Relaxed structures: YTaO4

In YTaO4, every Y atom was replaced by Al or Sc. Each began in the structure of YTaO4, and the atoms and the lattice relaxed within its symmetry.

YTaO4 (C2/c), relaxed in rev-vdW-DF2 (VASP):
{"group": "C2/c", "cell": {"a": 6.986, "b": 10.968, "c": 5.072, "beta": 130.54}, "sites": [["O", "8f", 0.1578, 0.2893, 0.1602], ["O", "8f", 0.2431, 0.469, 0.716], ["Ta", "4e", 0, 0.3991, 0.25], ["Y", "4e", 0, 0.1318, 0.75]]}

YTaO4 (C2/c), relaxed in TM (VASP):
{"group": "C2/c", "cell": {"a": 7.001, "b": 10.967, "c": 5.071, "beta": 130.74}, "sites": [["O", "8f", 0.1589, 0.289, 0.1615], ["O", "8f", 0.2443, 0.4687, 0.7126], ["Ta", "4e", 0, 0.3973, 0.25], ["Y", "4e", 0, 0.1308, 0.75]]}

YTaO4 (C2/c), relaxed in HSE03 (our DFT code):
{"group": "C2/c", "cell": {"a": 6.969, "b": 10.962, "c": 5.05, "beta": 130.47}, "sites": [["O", "8f", 0.1568, 0.2911, 0.16], ["O", "8f", 0.2416, 0.4686, 0.7134], ["Ta", "4e", 0, 0.3994, 0.25], ["Y", "4e", 0, 0.1322, 0.75]]}

AlTaO4 (C2/c), relaxed in PBEsol (our DFT code):
{"group": "C2/c", "cell": {"a": 6.346, "b": 10.013, "c": 4.708, "beta": 131.06}, "sites": [["Al", "4e", 0, 0.0944, 0.25], ["O", "8f", 0.1664, 0.2059, 0.146], ["O", "8f", 0.2341, 0.4618, 0.2612], ["Ta", "4e", 0, 0.3679, 0.75]]}

ScTaO4 (C2/c), relaxed in PBEsol (our DFT code):
{"group": "C2/c", "cell": {"a": 6.735, "b": 10.54, "c": 4.918, "beta": 131.7}, "sites": [["O", "8f", 0.1758, 0.2862, 0.1692], ["O", "8f", 0.249, 0.4674, 0.7384], ["Sc", "4e", 0, 0.1342, 0.75], ["Ta", "4e", 0, 0.3957, 0.25]]}

ScTaO4 (C2/c), relaxed in rev-vdW-DF2 (VASP):
{"group": "C2/c", "cell": {"a": 6.778, "b": 10.618, "c": 4.951, "beta": 131.66}, "sites": [["O", "8f", 0.1751, 0.2864, 0.1687], ["O", "8f", 0.2491, 0.4672, 0.7393], ["Sc", "4e", 0, 0.1342, 0.75], ["Ta", "4e", 0, 0.396, 0.25]]}

ScTaO4 (C2/c), relaxed in TM (VASP):
{"group": "C2/c", "cell": {"a": 6.799, "b": 10.581, "c": 4.958, "beta": 131.84}, "sites": [["O", "8f", 0.1758, 0.2852, 0.1694], ["O", "8f", 0.248, 0.0319, 0.269], ["Sc", "4e", 0, 0.1309, 0.75], ["Ta", "4e", 0, 0.3929, 0.25]]}

ScTaO4 (C2/c), relaxed in HSE03 (our DFT code):
{"group": "C2/c", "cell": {"a": 6.76, "b": 10.64, "c": 4.918, "beta": 131.65}, "sites": [["O", "8f", 0.1752, 0.289, 0.17], ["O", "8f", 0.2461, 0.4655, 0.7413], ["Sc", "4e", 0, 0.1363, 0.75], ["Ta", "4e", 0, 0.3971, 0.25]]}

ScTaO4 (C2/c), held on the lattice of YTaO4, relaxed in PBEsol (our DFT code):
{"group": "C2/c", "cell": {"a": 6.939, "b": 10.9, "c": 5.039, "beta": 130.5}, "sites": [["O", "8f", 0.1673, 0.294, 0.162], ["O", "8f", 0.2363, 0.4615, 0.7438], ["Sc", "4e", 0, 0.1452, 0.75], ["Ta", "4e", 0, 0.404, 0.25]]}

ScTaO4 (C2/c), held on the lattice of YTaO4, relaxed in r2SCAN (our DFT code):
{"group": "C2/c", "cell": {"a": 6.991, "b": 10.967, "c": 5.06, "beta": 130.66}, "sites": [["O", "8f", 0.1706, 0.2957, 0.167], ["O", "8f", 0.2373, 0.4606, 0.7399], ["Sc", "4e", 0, 0.1419, 0.75], ["Ta", "4e", 0, 0.4021, 0.25]]}

ScTaO4 (C2/c), held on the lattice of YTaO4, relaxed in HSE03 (our DFT code):
{"group": "C2/c", "cell": {"a": 6.969, "b": 10.962, "c": 5.05, "beta": 130.47}, "sites": [["O", "8f", 0.1686, 0.296, 0.1653], ["O", "8f", 0.233, 0.46, 0.7438], ["Sc", "4e", 0, 0.1478, 0.75], ["Ta", "4e", 0, 0.405, 0.25]]}

ScTaO4 (C2/c), held on the lattice of YTaO4, relaxed in HSE06 (our DFT code):
{"group": "C2/c", "cell": {"a": 6.966, "b": 10.958, "c": 5.048, "beta": 130.45}, "sites": [["O", "8f", 0.1686, 0.296, 0.1652], ["O", "8f", 0.233, 0.46, 0.7437], ["Sc", "4e", 0, 0.1478, 0.75], ["Ta", "4e", 0, 0.405, 0.25]]}
